Relaxed structures: TiAu

In TiAu, one Au atom in 16 was replaced by Sc, Zr or Rh. All runs used one cell of 32 atoms, in which the atoms and the lattice relaxed.

Sc substituting for Au in TiAu (P4/nmm), 1 in 16, relaxed in r2SCAN:
{"group": "I4mm", "cell": {"a": 9.417, "c": 12.244}, "sites": [["Au", "2a", 0, 0, 0.9419], ["Au", "4b", 0, 0.5, 0.4416], ["Au", "8c", 0.2457, 0.2457, 0.446], ["Au", "8d", 0, 0.2465, 0.3054], ["Au", "8d", 0, 0.249, 0.8049], ["Sc", "2a", 0, 0, 0.4417], ["Ti", "2a", 0, 0, 0.1841], ["Ti", "2a", 0, 0, 0.6889], ["Ti", "4b", 0, 0.5, 0.1936], ["Ti", "8c", 0.2472, 0.2472, 0.1945], ["Ti", "8d", 0, 0.2493, 0.0555], ["Ti", "8d", 0, 0.2609, 0.562]]}

Sc substituting for Au in TiAu (P4/nmm), 1 in 16, relaxed in PBEsol:
{"group": "I4mm", "cell": {"a": 9.364, "c": 12.082}, "sites": [["Au", "2a", 0, 0, 0.9416], ["Au", "4b", 0, 0.5, 0.4413], ["Au", "8c", 0.2464, 0.2464, 0.4455], ["Au", "8d", 0, 0.2474, 0.3056], ["Au", "8d", 0, 0.2492, 0.8054], ["Sc", "2a", 0, 0, 0.4422], ["Ti", "2a", 0, 0, 0.1843], ["Ti", "2a", 0, 0, 0.6897], ["Ti", "4b", 0, 0.5, 0.1929], ["Ti", "8c", 0.2475, 0.2475, 0.1941], ["Ti", "8d", 0, 0.2494, 0.0559], ["Ti", "8d", 0, 0.2601, 0.5618]]}

Sc substituting for Au in TiAu (P4/nmm), 1 in 16, relaxed in HISS:
{"group": "I4mm", "cell": {"a": 9.255, "c": 12.494}, "sites": [["Au", "2a", 0, 0, 0.9428], ["Au", "4b", 0, 0.5, 0.4413], ["Au", "8c", 0.2459, 0.2459, 0.445], ["Au", "8d", 0, 0.2461, 0.3059], ["Au", "8d", 0, 0.2485, 0.8052], ["Sc", "2a", 0, 0, 0.4411], ["Ti", "2a", 0, 0, 0.1832], ["Ti", "2a", 0, 0, 0.6866], ["Ti", "4b", 0, 0.5, 0.1931], ["Ti", "8c", 0.2466, 0.2466, 0.1924], ["Ti", "8d", 0, 0.2495, 0.0573], ["Ti", "8d", 0, 0.2623, 0.5635]]}

Sc substituting for Au in TiAu (P4/nmm), 1 in 16, relaxed in HSE06:
{"group": "I4mm", "cell": {"a": 9.313, "c": 12.434}, "sites": [["Au", "2a", 0, 0, 0.9426], ["Au", "4b", 0, 0.5, 0.4413], ["Au", "8c", 0.246, 0.246, 0.4452], ["Au", "8d", 0, 0.2461, 0.3059], ["Au", "8d", 0, 0.2485, 0.8051], ["Sc", "2a", 0, 0, 0.4412], ["Ti", "2a", 0, 0, 0.1835], ["Ti", "2a", 0, 0, 0.6868], ["Ti", "4b", 0, 0.5, 0.1932], ["Ti", "8c", 0.2468, 0.2468, 0.1931], ["Ti", "8d", 0, 0.2496, 0.0568], ["Ti", "8d", 0, 0.2618, 0.5631]]}

Zr substituting for Au in TiAu (P4/nmm), 1 in 16, relaxed in r2SCAN:
{"group": "I4mm", "cell": {"a": 9.461, "c": 12.146}, "sites": [["Au", "2a", 0, 0, 0.9416], ["Au", "4b", 0, 0.5, 0.4406], ["Au", "8c", 0.2473, 0.2473, 0.4456], ["Au", "8d", 0, 0.2479, 0.3055], ["Au", "8d", 0, 0.2492, 0.804], ["Ti", "2a", 0, 0, 0.1869], ["Ti", "2a", 0, 0, 0.6917], ["Ti", "4b", 0, 0.5, 0.193], ["Ti", "8c", 0.2463, 0.2463, 0.1941], ["Ti", "8d", 0, 0.249, 0.0555], ["Ti", "8d", 0, 0.2626, 0.5602], ["Zr", "2a", 0, 0, 0.4525]]}

Zr substituting for Au in TiAu (P4/nmm), 1 in 16, relaxed in PBEsol:
{"group": "I4mm", "cell": {"a": 9.395, "c": 12.018}, "sites": [["Au", "2a", 0, 0, 0.9414], ["Au", "4b", 0, 0.5, 0.441], ["Au", "8c", 0.2473, 0.2473, 0.4453], ["Au", "8d", 0, 0.2492, 0.3053], ["Au", "8d", 0, 0.2495, 0.8048], ["Ti", "2a", 0, 0, 0.187], ["Ti", "2a", 0, 0, 0.6917], ["Ti", "4b", 0, 0.5, 0.192], ["Ti", "8c", 0.2468, 0.2468, 0.1939], ["Ti", "8d", 0, 0.249, 0.0559], ["Ti", "8d", 0, 0.2607, 0.5606], ["Zr", "2a", 0, 0, 0.4504]]}

Zr substituting for Au in TiAu (P4/nmm), 1 in 16, relaxed in HISS:
{"group": "I4mm", "cell": {"a": 9.33, "c": 12.318}, "sites": [["Au", "2a", 0, 0, 0.9417], ["Au", "4b", 0, 0.5, 0.4391], ["Au", "8c", 0.2483, 0.2483, 0.4442], ["Au", "8d", 0, 0.2461, 0.3068], ["Au", "8d", 0, 0.249, 0.804], ["Ti", "2a", 0, 0, 0.1863], ["Ti", "2a", 0, 0, 0.6919], ["Ti", "4b", 0, 0.5, 0.1926], ["Ti", "8c", 0.2456, 0.2456, 0.1919], ["Ti", "8d", 0, 0.2489, 0.0569], ["Ti", "8d", 0, 0.2666, 0.5605], ["Zr", "2a", 0, 0, 0.46]]}

Zr substituting for Au in TiAu (P4/nmm), 1 in 16, relaxed in HSE06:
{"group": "I4mm", "cell": {"a": 9.379, "c": 12.277}, "sites": [["Au", "2a", 0, 0, 0.9417], ["Au", "4b", 0, 0.5, 0.4393], ["Au", "8c", 0.2481, 0.2481, 0.4445], ["Au", "8d", 0, 0.2464, 0.3064], ["Au", "8d", 0, 0.249, 0.804], ["Ti", "2a", 0, 0, 0.1867], ["Ti", "2a", 0, 0, 0.692], ["Ti", "4b", 0, 0.5, 0.1927], ["Ti", "8c", 0.2458, 0.2458, 0.1924], ["Ti", "8d", 0, 0.2491, 0.0565], ["Ti", "8d", 0, 0.2653, 0.5604], ["Zr", "2a", 0, 0, 0.4585]]}

Rh substituting for Au in TiAu (P4/nmm), 1 in 16, relaxed in r2SCAN:
{"group": "I4mm", "cell": {"a": 9.395, "c": 12.144}, "sites": [["Au", "2a", 0, 0, 0.9434], ["Au", "4b", 0, 0.5, 0.4464], ["Au", "8c", 0.2498, 0.2498, 0.4444], ["Au", "8d", 0, 0.2483, 0.3059], ["Au", "8d", 0, 0.2519, 0.8047], ["Rh", "2a", 0, 0, 0.4559], ["Ti", "2a", 0, 0, 0.1944], ["Ti", "2a", 0, 0, 0.6951], ["Ti", "4b", 0, 0.5, 0.1911], ["Ti", "8c", 0.2491, 0.2491, 0.1931], ["Ti", "8d", 0, 0.2414, 0.5546], ["Ti", "8d", 0, 0.2492, 0.0564]]}

Rh substituting for Au in TiAu (P4/nmm), 1 in 16, relaxed in PBEsol:
{"group": "I4mm", "cell": {"a": 9.337, "c": 11.996}, "sites": [["Au", "2a", 0, 0, 0.9433], ["Au", "4b", 0, 0.5, 0.446], ["Au", "8c", 0.2498, 0.2498, 0.4442], ["Au", "8d", 0, 0.2486, 0.3061], ["Au", "8d", 0, 0.2517, 0.805], ["Rh", "2a", 0, 0, 0.4544], ["Ti", "2a", 0, 0, 0.1946], ["Ti", "2a", 0, 0, 0.6944], ["Ti", "4b", 0, 0.5, 0.1908], ["Ti", "8c", 0.2493, 0.2493, 0.1928], ["Ti", "8d", 0, 0.2421, 0.5549], ["Ti", "8d", 0, 0.2491, 0.0568]]}

Rh substituting for Au in TiAu (P4/nmm), 1 in 16, relaxed in HISS:
{"group": "I4mm", "cell": {"a": 9.233, "c": 12.386}, "sites": [["Au", "2a", 0, 0, 0.9424], ["Au", "4b", 0, 0.5, 0.4458], ["Au", "8c", 0.2499, 0.2499, 0.4438], ["Au", "8d", 0, 0.2481, 0.3065], ["Au", "8d", 0, 0.2522, 0.8053], ["Rh", "2a", 0, 0, 0.4577], ["Ti", "2a", 0, 0, 0.1924], ["Ti", "2a", 0, 0, 0.6942], ["Ti", "4b", 0, 0.5, 0.1893], ["Ti", "8c", 0.2489, 0.2489, 0.1916], ["Ti", "8d", 0, 0.2407, 0.5559], ["Ti", "8d", 0, 0.2491, 0.0576]]}

Rh substituting for Au in TiAu (P4/nmm), 1 in 16, relaxed in HSE06:
{"group": "I4mm", "cell": {"a": 9.296, "c": 12.316}, "sites": [["Au", "2a", 0, 0, 0.9426], ["Au", "4b", 0, 0.5, 0.446], ["Au", "8c", 0.2499, 0.2499, 0.444], ["Au", "8d", 0, 0.2482, 0.3064], ["Au", "8d", 0, 0.2522, 0.8052], ["Rh", "2a", 0, 0, 0.4572], ["Ti", "2a", 0, 0, 0.1929], ["Ti", "2a", 0, 0, 0.6943], ["Ti", "4b", 0, 0.5, 0.1897], ["Ti", "8c", 0.249, 0.249, 0.192], ["Ti", "8d", 0, 0.2409, 0.5555], ["Ti", "8d", 0, 0.2491, 0.0573]]}
